Computed properties of GaB2P3 (P3m1)

The starting structure is that of BP (F-43m), with 1/3 of the B replaced by Ga in one ordered arrangement.

We optimised the atoms and lattice with plane-wave PBE in VASP, keeping the symmetry. We then ran the hybrid HSE06@PBE (GPAW) and r2SCAN (VASP) on the result. For comparison we relaxed it with the machine-learned potential PET-MAD-S 1.6.

Computing times, on virtual CPUs of a shared server
Method | k-points | One run
PBE (VASP) | 13×13×5 | not given
r2SCAN (VASP) | 13×13×5 | not given
HSE06@PBE (GPAW) | 7×7×3 | 73 s on 2 CPUs
PET-MAD-S 1.6 | n/a | under 1 s on 1 CPU
One run is the wall time to compute the 6-atom cell from scratch, at fixed geometry with those k-points, plus any analysis of its bands, orbitals and charges, which differs between methods.

The HSE06@PBE k-mesh misses a band edge, which was reached by a step of 0.13 eV along the PBE bands. The formation energy's elemental references include orthorhombic P.

The crystal is trigonal (P3m1). Its primitive cell in extended XYZ format, in Å:
6
Lattice="3.4231 0 0 -1.7116 2.9645 0 0 0 8.5763" pbc="T T T"
B 1.712 0.988 3.008
B 0 1.976 5.604
P 0 0 2.389
P 1.712 0.988 4.981
P 0 1.976 7.568
Ga 0 0 0.035

Ga has 4 P at 2.24 to 2.35 Å; B has 4 P at 1.96 to 2.07 Å.

Band gap (eV): PBE gives 0.09, HSE06@PBE gives 0.79, r2SCAN gives 0.28
Formation energy (eV/atom): PBE gives −0.181, PET-MAD-S 1.6 gives −0.280
Volume per atom (Å³): PBE gives 14.51, PET-MAD-S 1.6 gives 14.25
Bulk modulus (GPa): PET-MAD-S 1.6 gives 126

At 0 K, PET-MAD-S 1.6 finds no imaginary vibration in a supercell of 24 atoms.